Relaxed structures: Mg2LaPd

In Mg2LaPd, one Mg atom in 12 was replaced by Al, Cd or Pb. All runs used one cell of 24 atoms, in which the atoms and the lattice relaxed.

Mg2LaPd (Cmcm), relaxed in optPBE-vdW (VASP):
{"group": "Cmcm", "cell": {"a": 4.341, "b": 10.575, "c": 8.357}, "sites": [["La", "4c", 0, 0.0605, 0.25], ["Mg", "8f", 0, 0.3476, 0.0547], ["Pd", "4c", 0, 0.2247, 0.75]]}

Mg2LaPd (Cmcm), relaxed in PBEsol+SOC (our DFT code):
{"group": "Cmcm", "cell": {"a": 4.269, "b": 10.383, "c": 8.309}, "sites": [["La", "4c", 0, 0.0613, 0.25], ["Mg", "8f", 0, 0.3477, 0.0542], ["Pd", "4c", 0, 0.2239, 0.75]]}

Mg2LaPd (Cmcm), relaxed in r2SCAN+rVV10 (our DFT code):
{"group": "Cmcm", "cell": {"a": 4.317, "b": 10.454, "c": 8.327}, "sites": [["La", "4c", 0, 0.0601, 0.25], ["Mg", "8f", 0, 0.3462, 0.0545], ["Pd", "4c", 0, 0.2227, 0.75]]}

Al substituting for Mg in Mg2LaPd (Cmcm), 1 in 12, relaxed in r2SCAN (our DFT code):
24
Lattice="6.5522 -5.219 -0.0029 -6.5522 -5.219 -0.0029 0 -0.0048 -8.2416" pbc="T T T"
Al -4.368 -6.861 -7.823
Mg 0.021 -6.841 -7.781
Mg 4.347 -6.841 -7.781
Pd -2.278 -7.508 -6.261
Pd 0.094 -2.289 -6.258
La 0.037 -9.847 -6.214
Pd 2.184 -7.548 -6.17
La -2.221 -4.628 -6.211
La 2.184 -4.586 -6.181
Mg -4.368 -6.831 -4.551
Mg -0.038 -6.842 -4.587
Mg 4.406 -6.842 -4.587
Mg -4.368 -3.617 -3.669
Mg -0.003 -3.609 -3.682
Mg 4.372 -3.609 -3.682
La 2.184 -5.856 -2.092
Pd -0.004 -8.122 -2.047
La -2.193 -5.838 -2.003
Pd -2.18 -2.903 -2.044
Pd 2.184 -2.857 -1.991
La 0.009 -0.619 -2
Mg -4.368 -3.62 -0.454
Mg 0.014 -3.599 -0.451
Mg 4.354 -3.599 -0.451

Al substituting for Mg in Mg2LaPd (Cmcm), 1 in 12, relaxed in PBEsol (VASP):
24
Lattice="6.4595 -5.1633 -0.0041 -6.4595 -5.1633 -0.0041 0 -0.0066 -8.1796" pbc="T T T"
Al -4.306 -6.767 -7.764
Mg 0.02 -6.748 -7.73
Mg 4.287 -6.748 -7.73
La 0.038 -9.726 -6.17
Pd -2.24 -7.437 -6.214
La -2.191 -4.562 -6.166
Pd 0.087 -2.274 -6.21
Pd 2.153 -7.472 -6.125
La 2.153 -4.523 -6.139
Mg -0.037 -6.748 -4.55
Mg 4.344 -6.748 -4.55
Mg -4.306 -6.736 -4.514
Mg -0.003 -3.591 -3.659
Mg 4.309 -3.591 -3.659
Mg -4.306 -3.598 -3.643
La 2.153 -5.808 -2.077
Pd -0.004 -8.027 -2.037
La -2.162 -5.793 -1.987
Pd -2.149 -2.864 -2.032
Pd 2.153 -2.822 -1.978
La 0.009 -0.63 -1.982
Mg -4.306 -3.609 -0.447
Mg 0.01 -3.588 -0.446
Mg 4.297 -3.588 -0.446

Al substituting for Mg in Mg2LaPd (Cmcm), 1 in 12, relaxed in optPBE-vdW (VASP):
24
Lattice="6.5407 -5.2619 -0.0051 -6.5407 -5.2619 -0.0051 0 -0.0083 -8.2626" pbc="T T T"
Al -4.36 -6.887 -7.841
Mg 0.021 -6.877 -7.807
Mg 4.339 -6.877 -7.807
Pd -2.255 -7.595 -6.272
Pd 0.075 -2.333 -6.267
La 0.032 -9.915 -6.228
Pd 2.18 -7.628 -6.19
La -2.212 -4.653 -6.223
La 2.18 -4.614 -6.2
Mg -4.36 -6.867 -4.569
Mg -0.034 -6.878 -4.598
Mg 4.395 -6.878 -4.598
Mg -4.36 -3.67 -3.678
Mg -0.004 -3.661 -3.695
Mg 4.364 -3.661 -3.695
Pd -0.005 -8.173 -2.057
La 2.18 -5.914 -2.101
Pd -2.175 -2.911 -2.052
La -2.19 -5.902 -2.015
Pd 2.18 -2.874 -2.007
La 0.009 -0.64 -2.01
Mg -4.36 -3.669 -0.456
Mg 0.01 -3.655 -0.454
Mg 4.35 -3.655 -0.454

Al substituting for Mg in Mg2LaPd (Cmcm), 1 in 12, relaxed in PBEsol+SOC (our DFT code):
24
Lattice="6.4473 -5.1659 -0.0059 -6.4473 -5.1659 -0.0059 0 -0.0094 -8.192" pbc="T T T"
Al -4.298 -6.771 -7.779
Mg 0.018 -6.753 -7.744
Mg 4.28 -6.753 -7.744
La 0.039 -9.73 -6.179
Pd -2.235 -7.442 -6.227
La -2.188 -4.564 -6.173
Pd 0.086 -2.276 -6.221
Pd 2.149 -7.478 -6.138
La 2.149 -4.525 -6.149
Mg -0.038 -6.751 -4.559
Mg 4.336 -6.751 -4.559
Mg -4.298 -6.74 -4.523
Mg -0.002 -3.595 -3.666
Mg 4.3 -3.595 -3.666
Mg -4.298 -3.601 -3.65
La 2.149 -5.815 -2.081
Pd -0.004 -8.032 -2.043
La -2.16 -5.8 -1.995
Pd -2.145 -2.866 -2.037
Pd 2.149 -2.824 -1.981
La 0.011 -0.634 -1.989
Mg -4.298 -3.614 -0.448
Mg 0.009 -3.592 -0.447
Mg 4.289 -3.592 -0.447

Al substituting for Mg in Mg2LaPd (Cmcm), 1 in 12, relaxed in r2SCAN+rVV10 (our DFT code):
24
Lattice="6.5247 -5.198 -0.0034 -6.5247 -5.198 -0.0034 0 -0.0055 -8.2077" pbc="T T T"
Al -4.35 -6.827 -7.793
Mg 0.021 -6.809 -7.751
Mg 4.329 -6.809 -7.751
La 0.035 -9.802 -6.188
Pd -2.265 -7.477 -6.235
La -2.21 -4.604 -6.185
La 2.175 -4.566 -6.156
Pd 0.09 -2.279 -6.232
Pd 2.175 -7.515 -6.144
Mg -0.037 -6.81 -4.567
Mg 4.387 -6.81 -4.567
Mg -4.35 -6.798 -4.533
Mg -4.35 -3.608 -3.655
Mg -0.003 -3.599 -3.669
Mg 4.353 -3.599 -3.669
La 2.175 -5.836 -2.084
Pd -0.004 -8.092 -2.039
La -2.182 -5.819 -1.996
Pd -2.171 -2.894 -2.035
Pd 2.175 -2.849 -1.986
La 0.007 -0.621 -1.993
Mg -4.35 -3.613 -0.45
Mg 0.014 -3.59 -0.448
Mg 4.335 -3.59 -0.448

Al substituting for Mg in Mg2LaPd (Cmcm), 1 in 12, relaxed in HSE06 (our DFT code):
24
Lattice="6.5162 -5.2264 -0.0046 -6.5162 -5.2264 -0.0046 0 -0.0074 -8.2932" pbc="T T T"
Al -4.344 -6.857 -7.887
Mg 0.024 -6.845 -7.835
Mg 4.32 -6.845 -7.835
La 0.037 -9.859 -6.254
Pd -2.269 -7.525 -6.309
Pd 0.097 -2.299 -6.304
Pd 2.172 -7.56 -6.208
La -2.209 -4.633 -6.249
La 2.172 -4.584 -6.219
Mg -4.344 -6.832 -4.576
Mg -0.041 -6.844 -4.613
Mg 4.386 -6.844 -4.613
Mg -4.344 -3.633 -3.696
Mg -0.006 -3.626 -3.71
Mg 4.35 -3.626 -3.71
Pd -0.004 -8.129 -2.061
La 2.172 -5.874 -2.109
Pd -2.168 -2.902 -2.056
La -2.182 -5.853 -2.012
Pd 2.172 -2.861 -2.008
La 0.01 -0.627 -2.007
Mg -4.344 -3.638 -0.453
Mg 0.013 -3.613 -0.453
Mg 4.331 -3.613 -0.453

Cd substituting for Mg in Mg2LaPd (Cmcm), 1 in 12, relaxed in r2SCAN (our DFT code):
24
Lattice="6.5089 -5.2287 0.0002 -6.5089 -5.2287 0.0002 0 0.0003 -8.3585" pbc="T T T"
Mg 0.018 -6.843 -7.896
Mg 4.321 -6.843 -7.896
Cd -4.339 -6.743 -7.937
La 0.015 -9.85 -6.28
Pd 2.17 -7.563 -6.262
La -2.185 -4.622 -6.281
La 2.17 -4.571 -6.28
Pd -2.143 -7.573 -6.246
Pd -0.026 -2.344 -6.247
Mg -4.339 -6.846 -4.638
Mg 0 -6.848 -4.636
Mg 4.34 -6.848 -4.636
Mg -4.339 -3.625 -3.718
Mg -0.011 -3.622 -3.726
Mg 4.351 -3.622 -3.726
Pd -0.004 -8.129 -2.074
La -2.177 -5.856 -2.079
La 2.17 -5.864 -2.104
Pd -2.165 -2.901 -2.074
Pd 2.17 -2.929 -2.128
La 0.008 -0.627 -2.079
Mg -4.339 -3.621 -0.459
Mg 0.019 -3.597 -0.447
Mg 4.32 -3.597 -0.447

Cd substituting for Mg in Mg2LaPd (Cmcm), 1 in 12, relaxed in PBEsol (VASP):
24
Lattice="6.4207 -5.1706 0.0001 -6.4207 -5.1706 0.0001 0 0.0002 -8.2916" pbc="T T T"
Cd -4.28 -6.654 -7.877
Mg 0.018 -6.747 -7.836
Mg 4.262 -6.747 -7.836
La 0.015 -9.729 -6.234
Pd -2.114 -7.497 -6.2
Pd 2.14 -7.489 -6.211
La -2.156 -4.558 -6.234
La 2.14 -4.51 -6.224
Pd -0.026 -2.327 -6.2
Mg 0 -6.753 -4.594
Mg 4.281 -6.753 -4.594
Mg -4.28 -6.749 -4.605
Mg -4.28 -3.604 -3.69
Mg -0.013 -3.602 -3.7
Mg 4.293 -3.602 -3.7
Pd -0.005 -8.029 -2.056
La -2.149 -5.804 -2.06
La 2.14 -5.812 -2.086
Pd -2.136 -2.858 -2.056
Pd 2.14 -2.885 -2.114
La 0.009 -0.633 -2.06
Mg -4.28 -3.606 -0.451
Mg 0.024 -3.573 -0.44
Mg 4.257 -3.573 -0.44

Cd substituting for Mg in Mg2LaPd (Cmcm), 1 in 12, relaxed in optPBE-vdW (VASP):
24
Lattice="6.5196 -5.27 0.0006 -6.5196 -5.27 0.0006 0 0.001 -8.3663" pbc="T T T"
Mg 0.017 -6.875 -7.903
Mg 4.33 -6.875 -7.903
Cd -4.346 -6.758 -7.944
La 0.009 -9.918 -6.283
Pd 2.173 -7.64 -6.268
La -2.183 -4.648 -6.284
La 2.173 -4.6 -6.283
Pd -2.129 -7.656 -6.241
Pd -0.044 -2.386 -6.242
Mg -4.346 -6.88 -4.65
Mg 0.007 -6.882 -4.635
Mg 4.34 -6.882 -4.635
Mg -4.346 -3.675 -3.721
Mg -0.014 -3.674 -3.729
Mg 4.36 -3.674 -3.729
Pd -0.004 -8.177 -2.073
La -2.18 -5.912 -2.088
La 2.173 -5.917 -2.103
Pd -2.169 -2.907 -2.074
Pd 2.173 -2.941 -2.149
La 0.007 -0.642 -2.089
Mg -4.346 -3.66 -0.46
Mg 0.02 -3.645 -0.448
Mg 4.327 -3.645 -0.448

Cd substituting for Mg in Mg2LaPd (Cmcm), 1 in 12, relaxed in PBEsol+SOC (our DFT code):
24
Lattice="6.4097 -5.1726 0.0008 -6.4097 -5.1726 0.0008 0 0.0012 -8.3013" pbc="T T T"
Cd -4.273 -6.659 -7.888
Mg 0.018 -6.747 -7.845
Mg 4.255 -6.747 -7.845
La 0.019 -9.729 -6.239
Pd -2.115 -7.497 -6.209
Pd 2.137 -7.488 -6.216
La -2.155 -4.556 -6.24
La 2.137 -4.506 -6.232
Pd -0.022 -2.325 -6.21
Mg -0.003 -6.753 -4.598
Mg 4.276 -6.753 -4.598
Mg -4.273 -6.75 -4.606
Mg -4.273 -3.606 -3.696
Mg -0.013 -3.604 -3.705
Mg 4.287 -3.604 -3.705
Pd -0.004 -8.032 -2.058
La -2.147 -5.809 -2.06
La 2.137 -5.817 -2.088
Pd -2.132 -2.86 -2.059
Pd 2.137 -2.886 -2.113
La 0.011 -0.636 -2.061
Mg -4.273 -3.609 -0.449
Mg 0.023 -3.577 -0.438
Mg 4.25 -3.577 -0.438

Cd substituting for Mg in Mg2LaPd (Cmcm), 1 in 12, relaxed in r2SCAN+rVV10 (our DFT code):
24
Lattice="6.4799 -5.2081 -0.0008 -6.4799 -5.2081 -0.0008 0 -0.0012 -8.3236" pbc="T T T"
Mg 0.018 -6.812 -7.865
Mg 4.302 -6.812 -7.865
Cd -4.32 -6.715 -7.907
La 0.016 -9.81 -6.259
La -2.176 -4.602 -6.258
La 2.16 -4.55 -6.254
Pd -2.136 -7.541 -6.224
Pd 2.16 -7.532 -6.237
Pd -0.024 -2.333 -6.223
Mg -4.32 -6.814 -4.619
Mg -0.001 -6.817 -4.617
Mg 4.321 -6.817 -4.617
Mg -4.32 -3.616 -3.705
Mg -0.012 -3.614 -3.713
Mg 4.332 -3.614 -3.713
Pd -0.005 -8.1 -2.065
La -2.168 -5.837 -2.071
La 2.16 -5.845 -2.096
Pd -2.155 -2.892 -2.064
Pd 2.16 -2.919 -2.118
La 0.008 -0.629 -2.07
Mg -4.32 -3.613 -0.456
Mg 0.019 -3.588 -0.444
Mg 4.3 -3.588 -0.444

Cd substituting for Mg in Mg2LaPd (Cmcm), 1 in 12, relaxed in HSE06 (our DFT code):
24
Lattice="6.4909 -5.2389 0.0006 -6.4909 -5.2389 0.0006 0 0.0009 -8.3955" pbc="T T T"
Cd -4.327 -6.758 -7.976
Mg 0.018 -6.848 -7.934
Mg 4.309 -6.848 -7.934
La 0.013 -9.865 -6.307
Pd -2.132 -7.587 -6.272
Pd 2.164 -7.577 -6.288
La -2.176 -4.626 -6.308
La 2.164 -4.578 -6.302
Pd -0.031 -2.348 -6.272
Mg -4.327 -6.851 -4.661
Mg 0 -6.855 -4.651
Mg 4.327 -6.855 -4.651
Mg -4.327 -3.638 -3.737
Mg -0.013 -3.636 -3.746
Mg 4.34 -3.636 -3.746
Pd -0.004 -8.145 -2.081
La -2.17 -5.87 -2.091
La 2.164 -5.879 -2.109
Pd -2.16 -2.906 -2.081
Pd 2.164 -2.932 -2.144
La 0.006 -0.631 -2.092
Mg -4.327 -3.637 -0.457
Mg 0.02 -3.609 -0.446
Mg 4.307 -3.609 -0.446

Pb substituting for Mg in Mg2LaPd (Cmcm), 1 in 12, relaxed in r2SCAN (our DFT code):
24
Lattice="6.634 -5.204 0.0053 -6.634 -5.204 0.0053 0 0.0085 -8.2967" pbc="T T T"
Pb -4.423 -6.662 -7.904
Mg 0.043 -6.812 -7.822
Mg 4.38 -6.812 -7.822
La 0 -9.805 -6.2
Pd -2.175 -7.535 -6.195
Pd 2.211 -7.526 -6.19
La -2.211 -4.601 -6.205
La 2.211 -4.561 -6.186
Pd -0.036 -2.331 -6.2
Mg -4.423 -6.804 -4.571
Mg -0.007 -6.83 -4.601
Mg 4.43 -6.83 -4.601
Mg -4.423 -3.614 -3.679
Mg -0.006 -3.594 -3.698
Mg 4.428 -3.594 -3.698
La -2.176 -5.806 -2.08
La 2.211 -5.834 -2.115
Pd -2.201 -2.893 -2.053
Pd 2.211 -2.92 -2.122
La -0.035 -0.602 -2.085
Pd -0.01 -8.097 -2.048
Mg -4.423 -3.56 -0.467
Mg -0.007 -3.585 -0.445
Mg 4.429 -3.585 -0.445

Pb substituting for Mg in Mg2LaPd (Cmcm), 1 in 12, relaxed in PBEsol (VASP):
24
Lattice="6.528 -5.155 0.0035 -6.528 -5.155 0.0035 0 0.0055 -8.2412" pbc="T T T"
Mg 0.034 -6.726 -7.778
Mg 4.318 -6.726 -7.778
Pb -4.352 -6.592 -7.848
La 0.006 -9.695 -6.161
Pd -2.146 -7.471 -6.161
Pd 2.176 -7.463 -6.154
La -2.182 -4.54 -6.165
La 2.176 -4.504 -6.153
Pd -0.03 -2.316 -6.164
Mg -0.006 -6.742 -4.569
Mg 4.358 -6.742 -4.569
Mg -4.352 -6.725 -4.539
Mg -4.352 -3.598 -3.656
Mg -0.008 -3.583 -3.678
Mg 4.36 -3.583 -3.678
La -2.145 -5.773 -2.065
La 2.176 -5.794 -2.101
Pd 2.176 -2.886 -2.098
La -0.031 -0.618 -2.069
Pd -0.009 -8.011 -2.04
Pd -2.167 -2.856 -2.044
Mg -4.352 -3.545 -0.46
Mg -0.009 -3.581 -0.443
Mg 4.361 -3.581 -0.443

Pb substituting for Mg in Mg2LaPd (Cmcm), 1 in 12, relaxed in optPBE-vdW (VASP):
24
Lattice="6.6078 -5.2587 0.006 -6.6078 -5.2587 0.006 0 0.0097 -8.3385" pbc="T T T"
Mg 0.036 -6.857 -7.865
Mg 4.369 -6.857 -7.865
Pb -4.405 -6.696 -7.943
La -0.002 -9.892 -6.223
Pd -2.147 -7.639 -6.21
Pd 2.203 -7.623 -6.225
La -2.2 -4.633 -6.229
La 2.203 -4.591 -6.225
Pd -0.056 -2.38 -6.216
Mg -4.405 -6.856 -4.594
Mg 0.003 -6.876 -4.618
Mg 4.402 -6.876 -4.618
Mg -4.405 -3.673 -3.695
Mg -0.009 -3.657 -3.716
Mg 4.414 -3.657 -3.716
Pd -0.009 -8.162 -2.058
La -2.166 -5.886 -2.098
La 2.203 -5.906 -2.122
Pd -2.193 -2.903 -2.064
Pd 2.203 -2.942 -2.15
La -0.037 -0.627 -2.104
Mg -4.405 -3.601 -0.468
Mg -0.009 -3.651 -0.448
Mg 4.414 -3.651 -0.448

Pb substituting for Mg in Mg2LaPd (Cmcm), 1 in 12, relaxed in PBEsol+SOC (our DFT code):
24
Lattice="6.5191 -5.1567 0.0032 -6.5191 -5.1567 0.0032 0 0.005 -8.244" pbc="T T T"
Pb -4.346 -6.589 -7.852
Mg 0.034 -6.727 -7.78
Mg 4.312 -6.727 -7.78
La 0.007 -9.698 -6.165
Pd -2.147 -7.476 -6.164
Pd 2.173 -7.464 -6.157
La -2.18 -4.542 -6.168
La 2.173 -4.502 -6.161
Pd -0.026 -2.32 -6.168
Mg -0.008 -6.743 -4.571
Mg 4.354 -6.743 -4.571
Mg -4.346 -6.727 -4.538
Mg -4.346 -3.601 -3.657
Mg -0.008 -3.587 -3.679
Mg 4.354 -3.587 -3.679
La -2.145 -5.778 -2.062
La 2.173 -5.799 -2.105
Pd 2.173 -2.887 -2.095
La -0.028 -0.621 -2.065
Pd -0.009 -8.013 -2.041
Pd -2.164 -2.857 -2.044
Mg -4.346 -3.545 -0.46
Mg -0.009 -3.584 -0.443
Mg 4.355 -3.584 -0.443

Pb substituting for Mg in Mg2LaPd (Cmcm), 1 in 12, relaxed in r2SCAN+rVV10 (our DFT code):
24
Lattice="6.6098 -5.1837 0.005 -6.6098 -5.1837 0.005 0 0.0079 -8.2555" pbc="T T T"
Pb -4.407 -6.634 -7.864
Mg 0.041 -6.78 -7.786
Mg 4.365 -6.78 -7.786
La 0.001 -9.763 -6.17
Pd -2.17 -7.501 -6.167
Pd 2.203 -7.494 -6.16
La -2.204 -4.579 -6.175
La 2.203 -4.54 -6.157
Pd -0.033 -2.318 -6.172
Mg -0.008 -6.798 -4.578
Mg 4.414 -6.798 -4.578
Mg -4.407 -6.773 -4.548
Mg -4.407 -3.604 -3.662
Mg -0.006 -3.585 -3.681
Mg 4.412 -3.585 -3.681
La -2.169 -5.788 -2.069
La 2.203 -5.815 -2.104
Pd 2.203 -2.91 -2.108
La -0.034 -0.605 -2.074
Pd -0.01 -8.069 -2.038
Pd -2.193 -2.886 -2.043
Mg -4.407 -3.552 -0.463
Mg -0.006 -3.577 -0.442
Mg 4.413 -3.577 -0.442

Pb substituting for Mg in Mg2LaPd (Cmcm), 1 in 12, relaxed in HSE06 (our DFT code):
24
Lattice="6.6137 -5.2122 0.0048 -6.6137 -5.2122 0.0048 0 0.0076 -8.3245" pbc="T T T"
Mg 0.046 -6.817 -7.852
Mg 4.363 -6.817 -7.852
Pb -4.409 -6.674 -7.933
La 0.005 -9.821 -6.219
Pd -2.173 -7.55 -6.227
Pd 2.205 -7.54 -6.206
La -2.21 -4.608 -6.223
La 2.205 -4.562 -6.204
Pd -0.032 -2.337 -6.231
Mg -4.409 -6.809 -4.586
Mg -0.015 -6.833 -4.615
Mg 4.424 -6.833 -4.615
Mg -4.409 -3.626 -3.691
Mg -0.007 -3.608 -3.716
Mg 4.416 -3.608 -3.716
Pd -0.012 -8.104 -2.055
La 2.205 -5.851 -2.13
La -2.174 -5.819 -2.082
Pd -2.192 -2.892 -2.06
Pd 2.205 -2.913 -2.122
La -0.03 -0.607 -2.087
Mg -4.409 -3.574 -0.465
Mg -0.008 -3.6 -0.446
Mg 4.417 -3.6 -0.446
